Relaxed structures: CuInS2

In CuInS2, one Cu atom in 8 was replaced by Ta or Ir. All runs used one cell of 32 atoms, in which the atoms and the lattice relaxed.

Ta substituting for Cu in CuInS2 (I-42d), 1 in 8, spin-polarized, relaxed in r2SCAN:
{"group": "I-4", "cell": {"a": 7.95, "c": 22.221}, "sites": [["Cu", "2b", 0, 0, 0.5], ["Cu", "2c", 0, 0.5, 0.25], ["Cu", "2d", 0, 0.5, 0.75], ["Cu", "8g", 0.2398, 0.7469, 0.627], ["In", "4e", 0, 0, 0.2501], ["In", "4f", 0, 0.5, 0.0015], ["In", "8g", 0.2409, 0.2484, 0.6285], ["S", "8g", 0.013, 0.767, 0.563], ["S", "8g", 0.0146, 0.2649, 0.811], ["S", "8g", 0.0165, 0.7725, 0.067], ["S", "8g", 0.0181, 0.2652, 0.3119], ["Ta", "2a", 0, 0, 0]]}

Ta substituting for Cu in CuInS2 (I-42d), 1 in 8, spin-polarized, relaxed in PBEsol:
{"group": "I-4", "cell": {"a": 7.877, "c": 22.131}, "sites": [["Cu", "2b", 0, 0, 0.5], ["Cu", "2c", 0, 0.5, 0.25], ["Cu", "2d", 0, 0.5, 0.75], ["Cu", "8g", 0.2397, 0.7462, 0.6273], ["In", "4e", 0, 0, 0.2491], ["In", "4f", 0, 0.5, 0.5012], ["In", "8g", 0.2443, 0.2443, 0.6282], ["S", "8g", 0.0151, 0.2677, 0.8117], ["S", "8g", 0.0159, 0.7696, 0.5628], ["S", "8g", 0.0232, 0.7702, 0.0651], ["S", "8g", 0.0236, 0.2666, 0.311], ["Ta", "2a", 0, 0, 0]]}

Ir substituting for Cu in CuInS2 (I-42d), 1 in 8, spin-polarized, relaxed in r2SCAN:
{"group": "I-4", "cell": {"a": 7.857, "c": 22.161}, "sites": [["Cu", "2b", 0, 0, 0.5], ["Cu", "2c", 0, 0.5, 0.25], ["Cu", "2d", 0, 0.5, 0.75], ["Cu", "8g", 0.2488, 0.7488, 0.6252], ["In", "4e", 0, 0, 0.2493], ["In", "4f", 0, 0.5, 0.0006], ["In", "8g", 0.2466, 0.7494, 0.375], ["Ir", "2a", 0, 0, 0], ["S", "8g", 0.0121, 0.2647, 0.8129], ["S", "8g", 0.0133, 0.7639, 0.5623], ["S", "8g", 0.0171, 0.2638, 0.312], ["S", "8g", 0.0182, 0.7659, 0.0625]]}

Ir substituting for Cu in CuInS2 (I-42d), 1 in 8, spin-polarized, relaxed in PBEsol:
{"group": "I-4", "cell": {"a": 7.789, "c": 22.082}, "sites": [["Cu", "2b", 0, 0, 0.5], ["Cu", "2c", 0, 0.5, 0.25], ["Cu", "2d", 0, 0.5, 0.75], ["Cu", "8g", 0.247, 0.7485, 0.6255], ["In", "4e", 0, 0, 0.249], ["In", "4f", 0, 0.5, 0.0014], ["In", "8g", 0.2462, 0.7493, 0.3748], ["Ir", "2a", 0, 0, 0], ["S", "8g", 0.0141, 0.2675, 0.8129], ["S", "8g", 0.0152, 0.7658, 0.5621], ["S", "8g", 0.0199, 0.2658, 0.3118], ["S", "8g", 0.0217, 0.7701, 0.0631]]}
